Monoclinic SrZnSi2O6 from first principles

SrZnSi2O6 was built from CaCoSi2O6 (C2/c) by replacing Co by Zn, then replacing Ca by Sr.

How was it computed?
VASP relaxed the cell in PBEsol, with PBE PAW potentials (O, Si, Zn, Sr_sv), a 520 eV cutoff, Gaussian smearing of 0.02 eV. That geometry also served for the hybrid HSE06@PBE (GPAW). A copy was also relaxed with the machine-learned potential SevenNet-0.

Computing times, on virtual CPUs of a shared server
Method | k-points | One run
PBEsol (VASP) | 3×3×4 | not given
HSE06@PBE (GPAW) | 2×2×2 | 3.2 min on 4 CPUs
SevenNet-0 | n/a | 1.1 s on 1 CPU
One run is the wall time to compute the 20-atom cell from scratch, at fixed geometry with those k-points, plus any analysis of its bands, orbitals and charges, which differs between methods.

Where are the atoms?
Monoclinic, C2/c (No. 15), with a = 9.896 Å, b = 9.245 Å, c = 5.279 Å, β = 105.1°
O 8f (0.154, 0.516, 0.024), 8f (0.146, 0.254, 0.205), 8f (0.114, 0.081, 0.635)
Si 8f (0.217, 0.409, 0.290)
Sr 4e (0, 0.697, 1/4)
Zn 4e (0, 0.095, 1/4)

Sr has 8 O at 2.49 to 2.74 Å; Zn has 6 O at 2.06 to 2.15 Å; Si has 4 O at 1.60 to 1.70 Å.

What does the calculation predict?
Band gap (eV): PBEsol gives 4.04, HSE06@PBE gives 6.15
Formation energy (eV/atom): PBEsol gives −2.707, SevenNet-0 gives −2.644
Volume per atom (Å³): PBEsol gives 11.66, SevenNet-0 gives 12.13
Bulk modulus (GPa): SevenNet-0 gives 97
Harmonic-mean electron mass (m_e): PBEsol gives 0.390

In PBEsol the gap is nearly direct; the valence edge is mainly O p and Zn d; the conduction edge is mainly O s and Zn s.

What is known of its stability?
At 0 K, SevenNet-0 finds no imaginary vibration in a supercell of 40 atoms.